Relaxed structures: SrIr2B2

In SrIr2B2, one B atom in 12 was replaced by C, Al or Ga. All runs used one cell of 30 atoms, in which the atoms and the lattice relaxed.

SrIr2B2 (Fddd), relaxed in r2SCAN:
{"group": "Fddd", "origin": 2, "cell": {"a": 6.076, "b": 9.413, "c": 10.692}, "sites": [["B", "16f", 0.125, 0.2991, 0.125], ["Ir", "16g", 0.125, 0.125, 0.2561], ["Sr", "8b", 0.125, 0.125, 0.625]]}

SrIr2B2 (Fddd), relaxed in PBEsol:
{"group": "Fddd", "origin": 2, "cell": {"a": 6.05, "b": 9.344, "c": 10.652}, "sites": [["B", "16f", 0.125, 0.3001, 0.125], ["Ir", "16g", 0.125, 0.125, 0.2556], ["Sr", "8b", 0.125, 0.125, 0.625]]}

SrIr2B2 (Fddd), relaxed in HSE06:
{"group": "Fddd", "origin": 2, "cell": {"a": 6.033, "b": 9.386, "c": 10.695}, "sites": [["B", "16f", 0.125, 0.2987, 0.125], ["Ir", "16g", 0.125, 0.125, 0.2556], ["Sr", "8b", 0.125, 0.125, 0.625]]}

C substituting for B in SrIr2B2 (Fddd), 1 in 12, relaxed in r2SCAN:
30
Lattice="0.0064 -4.7077 -5.3428 -0.0064 -4.7077 5.3428 -9.0734 -4.7077 0.0108" pbc="T T T"
Ir -9.016 -9.41 -3.891
C -7.558 -8.693 -2.662
Sr -4.521 -7.054 -2.654
B -1.512 -5.425 -2.671
Ir -6.1 -9.41 -1.433
Ir -3.021 -4.695 -1.398
Ir -7.585 -7.092 -1.288
Ir -1.502 -7.059 -1.263
B -9.064 -12.485 0.016
B -6.06 -11.058 -0.002
Sr -3.024 -9.412 0.004
B -6.058 -7.777 0.002
B -9.063 -6.35 0.02
B -3.024 -6.336 0.004
Sr -6.041 -4.715 0.001
Sr -0.008 -4.715 0.007
B -3.024 -3.057 0.004
Ir -7.538 -11.799 1.306
Ir -4.547 -7.059 1.27
Ir -1.504 -2.343 1.282
Ir -6.057 -9.423 1.385
Ir -3.028 -4.695 1.405
B -7.564 -10.122 2.68
B -4.545 -8.697 2.67
Sr -7.564 -7.087 2.68
Sr -1.528 -7.054 2.661
B -4.537 -5.425 2.679
B -1.51 -3.99 2.68
Ir -9.071 -9.423 3.976
Ir -4.552 -7.051 4.068

C substituting for B in SrIr2B2 (Fddd), 1 in 12, relaxed in PBEsol:
30
Lattice="0.0075 -4.6738 -5.3236 -0.0075 -4.6738 5.3236 -9.0317 -4.6738 0.0127" pbc="T T T"
Ir -8.973 -9.343 -3.878
C -7.523 -8.636 -2.651
B -1.504 -5.376 -2.661
Sr -4.499 -7.002 -2.643
Ir -6.072 -9.343 -1.424
Ir -3.006 -4.661 -1.387
Ir -7.55 -7.042 -1.287
Ir -1.495 -7.007 -1.263
B -9.023 -12.387 0.02
B -6.034 -10.987 -0.004
Sr -3.011 -9.343 0.004
B -6.03 -7.713 0.002
B -9.019 -6.313 0.025
B -3.011 -6.299 0.004
Sr -6.013 -4.682 -0.001
Sr -0.008 -4.682 0.009
B -3.011 -3.024 0.004
Ir -7.503 -11.716 1.308
Ir -4.526 -7.007 1.271
Ir -1.497 -2.326 1.283
Ir -6.03 -9.356 1.375
Ir -3.015 -4.661 1.396
B -7.53 -10.041 2.672
B -4.526 -8.643 2.661
Sr -7.53 -7.039 2.672
Sr -1.522 -7.002 2.652
B -4.517 -5.376 2.669
B -1.502 -3.97 2.671
Ir -9.03 -9.356 3.97
Ir -4.532 -7 4.049

C substituting for B in SrIr2B2 (Fddd), 1 in 12, relaxed in HSE06:
30
Lattice="0.0074 -4.6918 -5.3406 -0.0074 -4.6918 5.3406 -9.0143 -4.6918 0.0125" pbc="T T T"
Ir -8.953 -9.376 -3.891
C -7.508 -8.655 -2.66
Sr -4.49 -7.03 -2.651
B -1.502 -5.41 -2.67
Ir -6.063 -9.376 -1.429
Ir -3 -4.679 -1.392
Ir -7.536 -7.07 -1.292
Ir -1.492 -7.035 -1.266
B -9.005 -12.446 0.018
B -6.02 -11.018 -0.001
Sr -3.005 -9.38 0.004
B -6.019 -7.754 0.003
B -9.004 -6.326 0.022
B -3.005 -6.312 0.004
Sr -6 -4.7 -0.001
Sr -0.009 -4.7 0.01
B -3.005 -3.049 0.004
Ir -7.488 -11.762 1.313
Ir -4.518 -7.035 1.275
Ir -1.493 -2.334 1.287
Ir -6.019 -9.392 1.379
Ir -3.009 -4.679 1.4
B -7.516 -10.09 2.681
B -4.517 -8.665 2.669
Sr -7.516 -7.066 2.681
Sr -1.519 -7.03 2.659
B -4.508 -5.41 2.679
B -1.5 -3.973 2.68
Ir -9.012 -9.392 3.982
Ir -4.524 -7.026 4.062

Al substituting for B in SrIr2B2 (Fddd), 1 in 12, relaxed in r2SCAN:
30
Lattice="-0.0354 -4.7487 -5.4418 0.0354 -4.7487 5.4418 -9.1379 -4.7487 -0.0597" pbc="T T T"
Ir -0.175 -4.778 -4.172
Al -7.633 -8.843 -2.771
Sr -4.577 -7.125 -2.754
B -1.568 -5.477 -2.753
Ir -3.048 -4.761 -1.435
Ir -5.952 -9.527 -1.31
Ir -1.549 -7.114 -1.34
Ir -7.595 -7.027 -1.241
B -0.041 -7.831 -0.052
Sr -6.053 -4.736 -0.114
B -6.024 -11.166 -0.004
Sr -3.046 -9.485 -0.02
B -6.051 -7.831 0.013
B -3.046 -6.392 -0.02
B -3.046 -3.124 -0.02
B -0.068 -1.668 -0.035
Sr -0.039 -4.736 0.074
Ir -7.635 -11.775 1.142
Ir -4.543 -7.114 1.3
Ir -1.559 -2.393 1.276
Ir -6.049 -9.488 1.439
Ir -3.044 -4.761 1.395
B -7.597 -10.227 2.671
B -4.518 -8.763 2.706
Sr -7.597 -7.179 2.671
Sr -1.515 -7.125 2.714
B -4.524 -5.477 2.713
B -1.538 -4.015 2.696
Ir -0.007 -4.739 3.963
Ir -4.498 -7.142 4.126

Al substituting for B in SrIr2B2 (Fddd), 1 in 12, relaxed in PBEsol:
30
Lattice="-0.0392 -4.7132 -5.4263 0.0392 -4.7132 5.4263 -9.0901 -4.7132 -0.0662" pbc="T T T"
Ir -0.18 -4.739 -4.173
Al -7.595 -8.797 -2.768
Sr -4.557 -7.074 -2.747
B -1.561 -5.427 -2.749
Ir -3.033 -4.726 -1.428
Ir -5.919 -9.453 -1.297
Ir -1.542 -7.06 -1.345
Ir -7.552 -6.972 -1.248
B -0.04 -7.76 -0.056
Sr -6.021 -4.699 -0.118
B -5.984 -11.09 0
Sr -3.03 -9.414 -0.022
B -6.02 -7.76 0.012
B -3.03 -6.354 -0.022
B -3.03 -3.093 -0.022
B -0.076 -1.664 -0.044
Sr -0.039 -4.699 0.074
Ir -7.599 -11.685 1.137
Ir -4.518 -7.06 1.301
Ir -1.551 -2.375 1.276
Ir -6.015 -9.417 1.429
Ir -3.027 -4.726 1.384
B -7.555 -10.145 2.658
B -4.49 -8.707 2.696
Sr -7.555 -7.129 2.658
Sr -1.504 -7.074 2.703
B -4.499 -5.427 2.705
B -1.531 -3.994 2.686
Ir -0.006 -4.704 3.953
Ir -4.47 -7.088 4.106

Al substituting for B in SrIr2B2 (Fddd), 1 in 12, relaxed in HSE06:
30
Lattice="-0.0376 -4.7363 -5.4455 0.0376 -4.7363 5.4455 -9.0659 -4.7363 -0.0639" pbc="T T T"
Ir -0.176 -4.764 -4.182
Al -7.574 -8.828 -2.776
Sr -4.54 -7.106 -2.76
B -1.556 -5.468 -2.756
Ir -3.024 -4.749 -1.431
Ir -5.906 -9.5 -1.306
Ir -1.536 -7.095 -1.347
Ir -7.533 -7.009 -1.257
B -0.038 -7.816 -0.056
Sr -6.009 -4.722 -0.119
B -5.977 -11.13 -0.006
Sr -3.022 -9.46 -0.021
B -6.006 -7.816 0.013
B -3.022 -6.369 -0.021
B -3.022 -3.12 -0.021
B -0.067 -1.657 -0.037
Sr -0.034 -4.722 0.076
Ir -7.576 -11.746 1.15
Ir -4.508 -7.095 1.304
Ir -1.545 -2.387 1.28
Ir -6.001 -9.463 1.433
Ir -3.02 -4.749 1.388
B -7.536 -10.203 2.669
B -4.482 -8.735 2.707
Sr -7.536 -7.161 2.669
Sr -1.504 -7.106 2.718
B -4.488 -5.468 2.713
B -1.524 -3.998 2.696
Ir -0.005 -4.727 3.97
Ir -4.462 -7.123 4.123

Ga substituting for B in SrIr2B2 (Fddd), 1 in 12, relaxed in r2SCAN:
30
Lattice="-0.0468 -4.7471 -5.4433 0.0468 -4.7471 5.4433 -9.1475 -4.7471 -0.0789" pbc="T T T"
Ir -0.196 -4.78 -4.185
Ga -7.646 -8.869 -2.787
Sr -4.592 -7.124 -2.76
B -1.594 -5.481 -2.771
Ir -1.556 -7.11 -1.35
Ir -3.058 -4.761 -1.443
Ir -5.949 -9.527 -1.311
Ir -7.605 -7.016 -1.249
B -0.047 -7.823 -0.059
Sr -6.063 -4.734 -0.106
B -6.029 -11.158 -0.014
Sr -3.049 -9.477 -0.026
B -6.052 -7.823 0.006
B -3.049 -6.388 -0.026
B -3.049 -3.125 -0.026
B -0.07 -1.664 -0.038
Sr -0.036 -4.734 0.054
Ir -7.641 -11.763 1.118
Ir -4.542 -7.11 1.298
Ir -1.563 -2.396 1.267
Ir -6.05 -9.481 1.432
Ir -3.04 -4.761 1.39
B -7.599 -10.22 2.656
B -4.522 -8.761 2.703
Sr -7.599 -7.166 2.656
Sr -1.506 -7.124 2.707
B -4.504 -5.481 2.719
B -1.529 -4.014 2.687
Ir -0.001 -4.734 3.958
Ir -4.489 -7.143 4.124

Ga substituting for B in SrIr2B2 (Fddd), 1 in 12, relaxed in PBEsol:
30
Lattice="-0.0501 -4.7121 -5.4287 0.0501 -4.7121 5.4287 -9.0981 -4.7121 -0.0846" pbc="T T T"
Ir -0.199 -4.741 -4.186
Ga -7.607 -8.823 -2.785
Sr -4.57 -7.073 -2.753
B -1.586 -5.431 -2.767
Ir -1.548 -7.056 -1.355
Ir -3.042 -4.726 -1.436
Ir -5.916 -9.453 -1.299
Ir -7.56 -6.964 -1.256
B -0.044 -7.754 -0.062
Sr -6.03 -4.699 -0.113
B -5.988 -11.084 -0.009
Sr -3.033 -9.408 -0.028
B -6.021 -7.754 0.006
B -3.033 -6.35 -0.028
B -3.033 -3.094 -0.028
B -0.077 -1.66 -0.047
Sr -0.035 -4.699 0.056
Ir -7.603 -11.676 1.115
Ir -4.518 -7.056 1.298
Ir -1.554 -2.377 1.268
Ir -6.015 -9.411 1.423
Ir -3.023 -4.726 1.379
B -7.557 -10.141 2.644
Sr -7.557 -7.117 2.644
B -4.493 -8.706 2.694
Sr -1.496 -7.073 2.696
B -4.48 -5.431 2.711
B -1.522 -3.993 2.679
Ir -0.001 -4.699 3.949
Ir -4.462 -7.09 4.105

Ga substituting for B in SrIr2B2 (Fddd), 1 in 12, relaxed in HSE06:
30
Lattice="-0.0497 -4.7359 -5.4516 0.0497 -4.7359 5.4516 -9.072 -4.7359 -0.0846" pbc="T T T"
Ir -0.196 -4.766 -4.202
Ga -7.585 -8.856 -2.796
Sr -4.552 -7.107 -2.767
B -1.58 -5.473 -2.778
Ir -1.542 -7.093 -1.359
Ir -3.031 -4.749 -1.44
Ir -5.901 -9.502 -1.306
Ir -7.542 -7.001 -1.265
B -0.045 -7.811 -0.064
Sr -6.015 -4.722 -0.119
B -5.977 -11.126 -0.015
Sr -3.024 -9.455 -0.028
B -6.003 -7.811 0.008
B -3.024 -6.366 -0.028
B -3.024 -3.121 -0.028
B -0.071 -1.654 -0.041
Sr -0.033 -4.722 0.063
Ir -7.578 -11.737 1.124
Ir -4.506 -7.093 1.303
Ir -1.549 -2.389 1.273
Ir -5.998 -9.46 1.427
Ir -3.017 -4.749 1.384
B -7.535 -10.201 2.655
B -4.48 -8.734 2.705
Sr -7.535 -7.154 2.655
Sr -1.496 -7.107 2.71
B -4.468 -5.473 2.721
B -1.518 -3.998 2.69
Ir 0 -4.724 3.968
Ir -4.45 -7.125 4.122
